Computed properties of Li4MgBi3 (I4/mmm)

This crystal was built from LiBi (P4/mmm) by replacing 25% of the Bi by Mg in an ordered pattern.

Our DFT code relaxed the cell in PBE, with our DFT code's soft PAW datasets, plane waves to 420 eV, Gaussian smearing of 0.1 eV. A copy was also relaxed with the machine-learned potential PET-OMat-S, r2SCAN (our DFT code) and RPBE (VASP).

Computing times, on virtual CPUs of a shared Intel Xeon (Granite Rapids) server
Method | k-points | One run
PBE (our DFT code) | 7×7×7 | 44 s on 1 CPU
RPBE (VASP) | 7×7×7 | not given
r2SCAN (our DFT code) | 7×7×7 | 46 s on 1 CPU
PET-OMat-S | n/a | under 1 s on 1 CPU
One run is the wall time to compute the 8-atom cell from scratch, at fixed geometry with those k-points, plus any analysis of its bands, orbitals and charges, which differs between methods.

The density of states is a broadened average over interpolated bands, and can be 20% or more from the value at the Fermi level itself. The orbitals' densities at the program's own Fermi level add up to more than the PBE density of states. Two such values in three are over 10% too low, and some by half. PBE: This metal's shear constants change too much with the k-mesh or smearing to give.

data_Li4MgBi3
_symmetry_space_group_name_H-M 'I4/mmm'
_symmetry_Int_Tables_number 139
_cell_length_a 6.568
_cell_length_b 6.568
_cell_length_c 8.589
_cell_angle_alpha 90
_cell_angle_beta 90
_cell_angle_gamma 90
loop_
_atom_site_label
_atom_site_fract_x
_atom_site_fract_y
_atom_site_fract_z
Li1 0.25 0.25 0.25
Mg1 0 0 0
Bi1 0 0 0.5
Bi2 0 0.5 0

Property | Method and value
Formation energy (eV/atom) | PBE gives −0.334, PET-OMat-S gives −0.328, r2SCAN gives −0.359, RPBE gives −0.310
Volume per atom (Å³) | PBE gives 23.16, PET-OMat-S gives 23.06, r2SCAN gives 22.92, RPBE gives 24.03
Bulk modulus (GPa) | PBE gives 31, PET-OMat-S gives 34
Density of states within 0.4 eV of E_F (states/eV per atom) | PBE gives 0.41, r2SCAN gives 0.36, RPBE gives 0.41

It has no band gap in PBE, and the states at the Fermi level are mainly Bi p. With 10×10×10 k-points in place of 7×7×7, PBE gives a density of states within 0.4 eV of E_F of 0.32 states/eV per atom. Local-orbital PBEsol in the program SIESTA has no result, as it relaxes the crystal to another structure.

At 0 K, PET-OMat-S finds no imaginary vibration in a supercell of 64 atoms.